Relaxed structures: SnSiC2

Films of SnSiC2 with (11-20) faces were cut to different thicknesses. Each has the bulk's composition, and bare surfaces. Indices refer to the conventional cell of the ordered crystal (R3m). The in-plane lattice was held at the bulk's, and all atoms relaxed.

The (11-20) surface of SnSiC2 (R3m), 5.0 Å film, relaxed in PBEsol (GPAW):
12
Lattice="5.7858 -0.001 0 -1.9073 5.43 0 0 0 16.3224" pbc="T T F"
C 3.041 0.124 6.329
Sn 0.979 3.414 6.378
Si 4.617 0.744 6.876
C -0.811 2.487 7.363
Sn 1.969 0.675 8.161
C 2.024 2.793 8.161
Si 3.662 3.484 8.161
C 3.796 5.297 8.161
C -0.811 2.487 8.96
Si 4.617 0.744 9.447
Sn 0.979 3.414 9.945
C 3.041 0.124 9.993

The (11-20) surface of SnSiC2 (R3m), 6.6 Å film, relaxed in PBEsol (GPAW):
16
Lattice="5.7858 -0.001 0 -1.9073 5.43 0 0 0 17.9836" pbc="T T F"
C 3.065 0.105 6.28
Sn 0.911 3.479 6.565
C 4.824 2.576 6.754
Si 4.632 0.782 6.886
Sn 1.932 0.648 8.05
C 2.122 2.747 8.147
Si 3.878 3.358 8.137
C 3.781 5.306 8.149
C 3.076 0.032 9.836
Si 4.832 0.643 9.846
C 4.734 2.591 9.834
Sn 0.979 3.363 9.933
Si 3.679 3.497 11.097
C 3.871 5.291 11.23
Sn 1.865 0.764 11.418
C 2.111 2.82 11.704

The (11-20) surface of SnSiC2 (R3m), 8.3 Å film, relaxed in PBEsol (GPAW):
20
Lattice="5.7858 -0.001 0 -1.9073 5.43 0 0 0 19.6448" pbc="T T F"
C 3.076 0.116 6.254
Sn 0.903 3.495 6.532
C 4.832 2.589 6.761
Si 4.627 0.799 6.897
Sn 1.942 0.647 8.052
C 2.131 2.745 8.099
Si 3.887 3.348 8.178
C 3.771 5.312 8.201
C 3.027 0.034 9.822
Si 4.793 0.657 9.822
C 4.684 2.641 9.822
Sn 0.977 3.346 9.822
C 3.771 5.312 11.443
C 2.131 2.745 11.546
Si 3.887 3.348 11.467
Sn 1.942 0.647 11.592
Si 4.627 0.799 12.748
C 4.832 2.589 12.884
Sn 0.903 3.495 13.113
C 3.076 0.116 13.39

The (11-20) surface of SnSiC2 (R3m), 10.0 Å film, relaxed in PBEsol (GPAW):
24
Lattice="5.7858 -0.001 0 -1.9073 5.43 0 0 0 21.306" pbc="T T F"
C 3.083 0.126 6.253
Sn 0.911 3.505 6.536
C 4.846 2.589 6.813
Si 4.63 0.797 6.917
Sn 1.928 0.661 8.025
C 2.132 2.751 8.097
Si 3.885 3.356 8.205
C 3.771 5.315 8.212
C 3.029 0.039 9.777
Sn 0.976 3.358 9.816
Si 4.792 0.651 9.852
C 4.69 2.637 9.871
C 3.736 5.352 11.435
Sn 1.929 0.643 11.49
C 2.076 2.754 11.529
Si 3.838 3.366 11.454
Si 4.838 0.641 13.101
C 4.725 2.6 13.094
C 3.086 0.036 13.209
Sn 0.974 3.376 13.281
Si 3.676 3.512 14.389
C 3.893 5.304 14.493
Sn 1.865 0.79 14.77
C 2.129 2.841 15.053
